Relaxed structures: In2NAs

Biaxial strain was applied to In2NAs in the (0001) plane. Positive strain is tensile. Indices refer to the conventional cell of the ordered crystal (R3m). The atoms and the rest of the lattice relaxed, so that the only stress is the imposed one.

In2NAs (R3m), -0.8% biaxial strain in the (0001) plane, relaxed in PBE (VASP):
{"group": "R3m", "cell": {"a": 3.906, "c": 39.96}, "sites": [["As", "3a", 0, 0, 0.7546], ["As", "3a", 0, 0, 0.9917], ["In", "3a", 0, 0, 0.1883], ["In", "3a", 0, 0, 0.4524], ["In", "3a", 0, 0, 0.6889], ["In", "3a", 0, 0, 0.9241], ["N", "3a", 0, 0, 0.2431], ["N", "3a", 0, 0, 0.5068]]}

In2NAs (R3m), +0.8% biaxial strain in the (0001) plane, relaxed in PBE (VASP):
{"group": "R3m", "cell": {"a": 3.969, "c": 39.553}, "sites": [["As", "3a", 0, 0, 0.755], ["As", "3a", 0, 0, 0.9922], ["In", "3a", 0, 0, 0.1881], ["In", "3a", 0, 0, 0.4519], ["In", "3a", 0, 0, 0.6885], ["In", "3a", 0, 0, 0.9241], ["N", "3a", 0, 0, 0.2433], ["N", "3a", 0, 0, 0.5069]]}

In2NAs (R3m), +1.6% biaxial strain in the (0001) plane, relaxed in PBE (VASP):
{"group": "R3m", "cell": {"a": 4.001, "c": 39.362}, "sites": [["As", "3a", 0, 0, 0.0075], ["As", "3a", 0, 0, 0.2449], ["In", "3a", 0, 0, 0.0759], ["In", "3a", 0, 0, 0.3118], ["In", "3a", 0, 0, 0.5483], ["In", "3a", 0, 0, 0.812], ["N", "3a", 0, 0, 0.4931], ["N", "3a", 0, 0, 0.7566]]}

In2NAs (R3m), +1.6% biaxial strain in the (0001) plane, other dimensions held, relaxed in PBE (VASP):
{"group": "R3m", "cell": {"a": 4.001, "c": 39.753}, "sites": [["As", "3a", 0, 0, 0.0075], ["As", "3a", 0, 0, 0.2449], ["In", "3a", 0, 0, 0.0758], ["In", "3a", 0, 0, 0.3116], ["In", "3a", 0, 0, 0.5482], ["In", "3a", 0, 0, 0.8119], ["N", "3a", 0, 0, 0.4933], ["N", "3a", 0, 0, 0.7568]]}
